Relaxed structures: MgZn7O8

In MgZn7O8, every Zn atom was replaced by Co, Cu, Cd or Hg. Each began in the structure of MgZn7O8, and the atoms and the lattice relaxed within its symmetry.

MgCd7O8 (P3m1), relaxed in PBE (VASP):
{"group": "P3m1", "cell": {"a": 3.621, "c": 23.258}, "sites": [["Cd", "1b", "1/3", "2/3", 0.2502], ["Cd", "1b", "1/3", "2/3", 0.5058], ["Cd", "1b", "1/3", "2/3", 0.9943], ["Cd", "1c", "2/3", "1/3", 0.1223], ["Cd", "1c", "2/3", "1/3", 0.3781], ["Cd", "1c", "2/3", "1/3", 0.6337], ["Cd", "1c", "2/3", "1/3", 0.8664], ["Mg", "1b", "1/3", "2/3", 0.7502], ["O", "1b", "1/3", "2/3", 0.0905], ["O", "1b", "1/3", "2/3", 0.3463], ["O", "1b", "1/3", "2/3", 0.6021], ["O", "1b", "1/3", "2/3", 0.8349], ["O", "1c", "2/3", "1/3", 0.2184], ["O", "1c", "2/3", "1/3", 0.4742], ["O", "1c", "2/3", "1/3", 0.7303], ["O", "1c", "2/3", "1/3", 0.9627]]}

MgHg7O8 (P3m1), unstable to distortion according to a learned potential, relaxed in PBE (VASP):
{"group": "P3m1", "cell": {"a": 3.646, "c": 24.674}, "sites": [["Hg", "1b", "1/3", "2/3", 0.253], ["Hg", "1b", "1/3", "2/3", 0.5101], ["Hg", "1b", "1/3", "2/3", 0.9956], ["Hg", "1c", "2/3", "1/3", 0.1243], ["Hg", "1c", "2/3", "1/3", 0.3816], ["Hg", "1c", "2/3", "1/3", 0.6394], ["Hg", "1c", "2/3", "1/3", 0.8671], ["Mg", "1b", "1/3", "2/3", 0.7506], ["O", "1b", "1/3", "2/3", 0.0866], ["O", "1b", "1/3", "2/3", 0.3438], ["O", "1b", "1/3", "2/3", 0.6012], ["O", "1b", "1/3", "2/3", 0.83], ["O", "1c", "2/3", "1/3", 0.2151], ["O", "1c", "2/3", "1/3", 0.4725], ["O", "1c", "2/3", "1/3", 0.7316], ["O", "1c", "2/3", "1/3", 0.9583]]}
